Crystal record: Tm3Fe4Ge4 (Immm)

The starting structure is Materials Project mp-1095685.

Method
VASP relaxed the atoms and the lattice in PBE, with PBE PAW potentials (Fe_pv, Ge_d, Tm_3), a 520 eV cutoff, Gaussian smearing of 0.1 eV and 7×4×2 k-points along the computed cell's own vectors. The spins are collinear and spin–orbit coupling is left out, so no moment has an orbital part. An atom's moment is the part within a sphere round it, so the atoms' moments needn't add up to the cell's. In a test, such moments on V to Ni lay typically 0.2 to 0.4 μB from measured ordered moments. In a test, a search of spin orders like the one below ended with antiparallel spins for three in four known antiferromagnets, and with parallel ones for seven in eight ferromagnets.

Computing times, on virtual CPUs of a shared server
Method | k-points | Work | Runs | Total CPU time
PBE (VASP) | 7×4×2 | 1 cell of 22 atoms, relaxed | 9 | 20 h
A total includes any relaxation, mostly from another method's geometry, and further runs for band edges, spin states, other properties or references, whose cells and meshes can differ.

The 4f electrons of Tm are frozen in the core, as in Tm³⁺, so no computed moment includes theirs. By Hund's rules the free ion has 7 μB, from spin and orbit together, and a crystal's field can lower that. The PBE formation energy is against the pure elements, each relaxed by the same method, and has no fitted corrections. In a test on known compounds, such values lay typically 0.05 eV per atom from measured enthalpies, and over 0.18 in one case of ten. It doesn't show whether the crystal is stable against other compounds.

Structure
The crystal is orthorhombic (Immm). Its 22-atom cell in POSCAR format:
Tm3Fe4Ge4
1.0
-4.1089 0 0
0 6.7786 0
0 0 -13.3083
Fe Ge Tm
8 8 6
Direct
0 0.8167 0.3214
0 0.1833 0.3214
0.5 0.3167 0.1786
0.5 0.6833 0.1786
0.5 0.3167 0.8214
0.5 0.6833 0.8214
0 0.8167 0.6786
0 0.1833 0.6786
0 0.5 0.222
0.5 0 0.278
0.5 0.8042 0
0.5 0.1958 0
0.5 0 0.722
0 0.5 0.778
0 0.3042 0.5
0 0.6958 0.5
0 0.5 0
0 0 0.1266
0.5 0.5 0.3734
0.5 0 0.5
0.5 0.5 0.6266
0 0 0.8734

Spin moments in μB, without the 4f electrons of Tm, in the same order of atoms:
PBE: 1.98 1.98 1.98 1.98 −1.98 −1.98 −1.98 −1.98 −0.07 −0.07 0.00 0.00 0.07 0.07 0.00 0.00 0.00 −0.15 −0.15 0.00 0.15 0.15

Results
Net spin moment of the 22-atom cell, without the 4f electrons of Tm: PBE gives 0.00 μB
Formation energy: PBE gives −0.498 eV/atom
Volume: PBE gives 16.85 Å³ per atom

In PBE the state given has antiparallel spins that cancel, and no gap or one of under 0.1 eV. Its spins started with sizes of 3 μB on Fe. The cell was doubled to hold this order. The crystal was first relaxed from a start with parallel spins, and two other patterns of signs were then tried at that geometry. The lower lay 18 meV per atom of Fe below the first state, so it was relaxed in its turn and is the one given. The first had parallel spins, with a net moment of 15.52 μB for this cell. An order that wasn't tried may lie lower. The relaxation kept the symmetry of the atoms and their starting spins. Any distortions of under 0.02 Å were then averaged out.